Relaxed structures: HgZn4Te5

Hydrostatic pressure was applied to HgZn4Te5. The atoms and the lattice relaxed at each pressure.

HgZn4Te5 (I-4m2), relaxed in TM (VASP):
{"group": "I-4m2", "cell": {"a": 4.338, "c": 30.902}, "sites": [["Hg", "2a", 0, 0, 0], ["Te", "2c", 0, 0.5, 0.25], ["Te", "4f", 0, 0.5, 0.0573], ["Te", "4f", 0, 0.5, 0.6531], ["Zn", "4e", 0, 0, 0.2009], ["Zn", "4e", 0, 0, 0.3949]]}

HgZn4Te5 (I-4m2), at 2 GPa, relaxed in HSE06 (our DFT code):
{"group": "I-4m2", "cell": {"a": 4.339, "c": 30.838}, "sites": [["Hg", "2a", 0, 0, 0], ["Te", "2c", 0, 0.5, 0.25], ["Te", "4f", 0, 0.5, 0.0563], ["Te", "4f", 0, 0.5, 0.653], ["Zn", "4e", 0, 0, 0.2015], ["Zn", "4e", 0, 0, 0.3956]]}

HgZn4Te5 (I-4m2), at 2 GPa, relaxed in PBEsol (our DFT code):
{"group": "I-4m2", "cell": {"a": 4.292, "c": 30.464}, "sites": [["Hg", "2a", 0, 0, 0], ["Te", "2c", 0, 0.5, 0.25], ["Te", "4f", 0, 0.5, 0.0569], ["Te", "4f", 0, 0.5, 0.6533], ["Zn", "4e", 0, 0, 0.2016], ["Zn", "4e", 0, 0, 0.3952]]}

HgZn4Te5 (I-4m2), at 2 GPa, relaxed in r2SCAN (our DFT code):
{"group": "I-4m2", "cell": {"a": 4.323, "c": 30.755}, "sites": [["Hg", "2a", 0, 0, 0], ["Te", "2c", 0, 0.5, 0.25], ["Te", "4f", 0, 0.5, 0.057], ["Te", "4f", 0, 0.5, 0.6533], ["Zn", "4e", 0, 0, 0.2017], ["Zn", "4e", 0, 0, 0.3951]]}

HgZn4Te5 (I-4m2), at 4 GPa, relaxed in HSE06 (our DFT code):
{"group": "I-4m2", "cell": {"a": 4.29, "c": 30.503}, "sites": [["Hg", "2a", 0, 0, 0], ["Te", "2c", 0, 0.5, 0.25], ["Te", "4f", 0, 0.5, 0.0565], ["Te", "4f", 0, 0.5, 0.653], ["Zn", "4e", 0, 0, 0.2015], ["Zn", "4e", 0, 0, 0.3955]]}

HgZn4Te5 (I-4m2), at 4 GPa, relaxed in PBEsol (our DFT code):
{"group": "I-4m2", "cell": {"a": 4.246, "c": 30.145}, "sites": [["Hg", "2a", 0, 0, 0], ["Te", "2c", 0, 0.5, 0.25], ["Te", "4f", 0, 0.5, 0.0571], ["Te", "4f", 0, 0.5, 0.6533], ["Zn", "4e", 0, 0, 0.2017], ["Zn", "4e", 0, 0, 0.3951]]}

HgZn4Te5 (I-4m2), at 4 GPa, relaxed in r2SCAN (our DFT code):
{"group": "I-4m2", "cell": {"a": 4.275, "c": 30.427}, "sites": [["Hg", "2a", 0, 0, 0], ["Te", "2c", 0, 0.5, 0.25], ["Te", "4f", 0, 0.5, 0.0572], ["Te", "4f", 0, 0.5, 0.6533], ["Zn", "4e", 0, 0, 0.2017], ["Zn", "4e", 0, 0, 0.3951]]}

HgZn4Te5 (I-4m2), at 6 GPa, relaxed in HSE06 (our DFT code):
{"group": "I-4m2", "cell": {"a": 4.247, "c": 30.215}, "sites": [["Hg", "2a", 0, 0, 0], ["Te", "2c", 0, 0.5, 0.25], ["Te", "4f", 0, 0.5, 0.0566], ["Te", "4f", 0, 0.5, 0.6531], ["Zn", "4e", 0, 0, 0.2016], ["Zn", "4e", 0, 0, 0.3954]]}

HgZn4Te5 (I-4m2), at 6 GPa, relaxed in PBEsol (our DFT code):
{"group": "I-4m2", "cell": {"a": 4.205, "c": 29.874}, "sites": [["Hg", "2a", 0, 0, 0], ["Te", "2c", 0, 0.5, 0.25], ["Te", "4f", 0, 0.5, 0.0572], ["Te", "4f", 0, 0.5, 0.6534], ["Zn", "4e", 0, 0, 0.2017], ["Zn", "4e", 0, 0, 0.395]]}

HgZn4Te5 (I-4m2), at 6 GPa, relaxed in r2SCAN (our DFT code):
{"group": "I-4m2", "cell": {"a": 4.234, "c": 30.148}, "sites": [["Hg", "2a", 0, 0, 0], ["Te", "2c", 0, 0.5, 0.25], ["Te", "4f", 0, 0.5, 0.0573], ["Te", "4f", 0, 0.5, 0.6534], ["Zn", "4e", 0, 0, 0.2017], ["Zn", "4e", 0, 0, 0.395]]}

HgZn4Te5 (I-4m2), at 6 GPa, relaxed in TM (VASP):
{"group": "I-4m2", "cell": {"a": 4.201, "c": 29.979}, "sites": [["Hg", "2a", 0, 0, 0], ["Te", "2c", 0, 0.5, 0.25], ["Te", "4f", 0, 0.5, 0.0572], ["Te", "4f", 0, 0.5, 0.6529], ["Zn", "4e", 0, 0, 0.2013], ["Zn", "4e", 0, 0, 0.3957]]}

HgZn4Te5 (I-4m2), at 8 GPa, relaxed in HSE06 (our DFT code):
{"group": "I-4m2", "cell": {"a": 4.209, "c": 29.967}, "sites": [["Hg", "2a", 0, 0, 0], ["Te", "2c", 0, 0.5, 0.25], ["Te", "4f", 0, 0.5, 0.0567], ["Te", "4f", 0, 0.5, 0.6531], ["Zn", "4e", 0, 0, 0.2016], ["Zn", "4e", 0, 0, 0.3954]]}

HgZn4Te5 (I-4m2), at 8 GPa, relaxed in PBEsol (our DFT code):
{"group": "I-4m2", "cell": {"a": 4.17, "c": 29.624}, "sites": [["Hg", "2a", 0, 0, 0], ["Te", "2c", 0, 0.5, 0.25], ["Te", "4f", 0, 0.5, 0.0573], ["Te", "4f", 0, 0.5, 0.6534], ["Zn", "4e", 0, 0, 0.2017], ["Zn", "4e", 0, 0, 0.3949]]}

HgZn4Te5 (I-4m2), at 8 GPa, relaxed in r2SCAN (our DFT code):
{"group": "I-4m2", "cell": {"a": 4.197, "c": 29.905}, "sites": [["Hg", "2a", 0, 0, 0], ["Te", "2c", 0, 0.5, 0.25], ["Te", "4f", 0, 0.5, 0.0573], ["Te", "4f", 0, 0.5, 0.6534], ["Zn", "4e", 0, 0, 0.2017], ["Zn", "4e", 0, 0, 0.3949]]}

HgZn4Te5 (I-4m2), at 8 GPa, relaxed in TM (VASP):
{"group": "I-4m2", "cell": {"a": 4.163, "c": 29.777}, "sites": [["Hg", "2a", 0, 0, 0], ["Te", "2c", 0, 0.5, 0.25], ["Te", "4f", 0, 0.5, 0.0572], ["Te", "4f", 0, 0.5, 0.6528], ["Zn", "4e", 0, 0, 0.2009], ["Zn", "4e", 0, 0, 0.3958]]}
